Hexagonal SrMgSi4 from first principles

This crystal was derived from SrMgGa4 (P6/mmm) by replacing Ga by Si.

Method
The geometry is from r2SCAN (our DFT code, 500 eV cutoff) under symmetry constraints. Values from the hybrid HSE06 (our DFT code) follow a separate relaxation.

Computing times, on virtual CPUs of a shared AMD EPYC server
Method | k-points | One run
r2SCAN (our DFT code) | 9×9×5 | 24 s on 1 CPU
r2SCAN+SOC (our DFT code) | 9×9×5 | 34 s on 1 CPU
MS1 (VASP) | 9×9×5 | not given
HSE06 (our DFT code) | 7×7×4 | 22 s on 2 CPUs
One run is the wall time to compute the 6-atom cell from scratch, at fixed geometry with those k-points, plus any analysis of its bands, orbitals and charges, which differs between methods.

The plasma energy is the unscreened one, from the bands' slopes on the Fermi surface, which was sampled on a fine grid of its own, and not on the k-mesh. It is not the plasmon's energy, which is shifted by transitions between bands. Among metals that have been measured, Drude fits to optical data mostly come within 10% of such values for simple and noble metals. They are up to about 40% lower for transition metals and their compounds, and lower still for strongly correlated ones. The mean over directions is a root mean square, and can be far from the value in any one direction: here the values in the basal plane and along c differ by a factor of up to 1.7. The resistivity is only the part that phonons cause in a perfect, ordered crystal, by the Boltzmann equation with harmonic phonons and no thermal expansion. In tests, half of 74 compounds measured 1.1 to 2 times r2SCAN's value, or 1.2 to 2.1 times PBEsol's, in part from their defects. A quarter measured more, carbides often several times as much, and a few about a third less than was computed. The mean over directions is the inverse of the mean conductivity, and is near a polycrystal's value. HSE06 tends to make a metal's bands too wide and its moments too large, so a GGA is often nearer to measurement.

Properties
Property | Method and value
Formation energy (eV/atom) | r2SCAN gives −0.059, HSE06 gives −0.024
Volume per atom (Å³) | r2SCAN gives 19.56, HSE06 gives 19.46
Resistivity from phonons at 300 K (mean over directions), in μΩ cm | r2SCAN gives 26.3
Drude plasma energy (mean over directions), in eV | r2SCAN gives 6.52

It has no band gap in r2SCAN. It has none in HSE06 either. Local-orbital PBEsol in the program SIESTA disagrees on the formation energy, giving −0.194 eV/atom. PBEsol+D3 in the program GPAW disagrees on the formation energy, giving −0.193 eV/atom.

Stability
At 0 K, r2SCAN finds no imaginary vibration in a supercell of 108 atoms, though the machine-learned potential PET-MAD-S 1.6 finds it unstable, with imaginary vibration at the zone centre (down to 48i cm⁻¹).

Structure
The crystal is hexagonal (P6/mmm). Its primitive cell in JSON:
{"lattice_angstrom": [[4.4914, 0.0, 0.0], [-2.2457, 3.8896, 0.0], [0.0, 0.0, 6.717]], "species": ["Mg", "Si", "Si", "Si", "Si", "Sr"], "fractional": [[0.0, 0.0, 0.5], [0.3333, 0.6667, 0.3181], [0.6667, 0.3333, 0.6819], [0.6667, 0.3333, 0.3181], [0.3333, 0.6667, 0.6819], [0.0, 0.0, 0.0]]}